Computed properties of BaPbNb2N2O4 (I4mm)

BaPbNb2N2O4 was modelled from SrNbNO2 (I4cm) by replacing Sr by Pb, then replacing 50% of the Pb by Ba in an ordered pattern.

The geometry is from r2SCAN (our DFT code, 500 eV cutoff) under symmetry constraints. Single-point runs followed with the hybrid HSE06 (our DFT code). Values from PBEsol (our DFT code) follow a separate relaxation.

Computing times, on virtual CPUs of a shared AMD EPYC server
Method | k-points | One run
r2SCAN (our DFT code) | 6×6×6 | 58 s on 1 CPU
PBEsol (our DFT code) | 6×6×6 | 35 s on 1 CPU
LAK (VASP) | 6×6×6 | not given
TM (VASP) | 6×6×6 | not given
HSE06 (our DFT code) | 4×4×4 | 65 s on 1 CPU
DD-RSH-CAM (our DFT code) | 4×4×4 | 1.8 min on 1 CPU
RPA@r2SCAN (VASP) | n/a | not given
HSE06+BSE (VASP) | 7×7×7 | not given
PBEsol+DMFT (w2dynamics) | 8×8×8 | not given
One run is the wall time to compute the 10-atom cell from scratch, at fixed geometry with those k-points, plus any analysis of its bands, orbitals and charges, which differs between methods. One run of DD-RSH-CAM (our DFT code) leaves out the run for its permittivity. The time of a method with +BSE in its name includes its semilocal bands and screening, but not the run whose gap it borrows. The RPA's time for a cell covers about twenty starts of its program, on the primitive cell and several k-meshes, which count as one run. DMFT's k-points and times are for primitive cells, which can have fewer atoms, and one run covers its bands and all the iterations of its loop.

Spin-orbit coupling is left out of the properties listed below, though the crystal holds Pb.

The crystal is tetragonal (I4mm). Its primitive cell in fractional coordinates:
a, b, c = 6.077, 6.077, 6.077 Å; α, β, γ = 124.67°, 124.67°, 82.08°
N 0.0374 0.0374 0
N 0.5374 0.5374 0
O 0.0329 0.5329 0.0097
O 0.5232 0.5329 0.5
O 0.5232 0.0232 0.9903
O 0.0329 0.0232 0.5
Ba 0.9887 0.4887 0.5
Pb 0.4646 0.9646 0.5
Nb 0.2331 0.2331 0
Nb 0.7331 0.7331 0

Ba has 4 N at 2.86 and 4 O at 2.80 Å; Nb has 1 N at 1.79 and 4 O at 2.04 Å; Pb has 4 N at 2.90 and 4 O at 2.60 Å.

Property | Method and value
Band gap (eV) | r2SCAN gives 1.59, HSE06 gives 2.30, PBEsol gives 0.92
Formation energy (eV/atom) | r2SCAN gives −2.097, PBEsol gives −1.938
Volume per atom (Å³) | r2SCAN gives 14.59, PBEsol gives 14.04
Harmonic-mean hole mass (m_e) | r2SCAN gives 0.68, PBEsol gives 0.60
Long-wavelength refractive index | r2SCAN gives 2.46, PBEsol gives 2.69

In r2SCAN the gap is indirect; the valence edge is mainly N p and O p; the conduction edge is mainly Nb d. Dynamical mean-field theory (PBEsol+DMFT in w2dynamics; U = 3.1 eV and J = 0.48 eV on Nb d; a static U of 6 eV on N p and 8 eV on O p) describes the paramagnet at 600 K. Such results depend on U and J, and a gap is typically 0.6 eV off. The paramagnet is an insulator, whose states are 16% Nb d just below the gap and 93% just above. It has a gap of about 1.7 eV and no large unscreened d moment. Excitons were added by the Bethe-Salpeter equation (HSE06+BSE, in VASP), on r2SCAN bands moved rigidly to the gap of HSE06. In tests, such excitons' binding energies lay 10 to 90% above those of published calculations. The ions are held still. In a polar crystal their screening weakens the real binding, at times severalfold if it is well under 1 eV. The equation's k-mesh and limited bands can put its refractive index 5% off, or 10% near the absorption edge. HSE06's gap is often 1 to 3 eV too narrow in a wide-gap crystal, and about 1 eV in a thin film, which puts the excitons too low by as much, and an index up to 15% too high. In HSE06+BSE, the lowest direct exciton's binding energy is 0.30 eV and the mean refractive index at 589 nm is 2.60. The binding energy counts from the smallest direct gap, and that exciton is dark or weak.

At 0 K, r2SCAN finds it unstable, with imaginary vibration at the zone centre (down to 41i cm⁻¹). The RPA's numerical error is about 5 meV per atom in a crystal with a clear gap and 15 in one without, or at times three times that, so it doesn't resolve smaller differences. In RPA@r2SCAN (VASP), at the r2SCAN geometry, this crystal's formation energy from the elements is −2.011 eV/atom.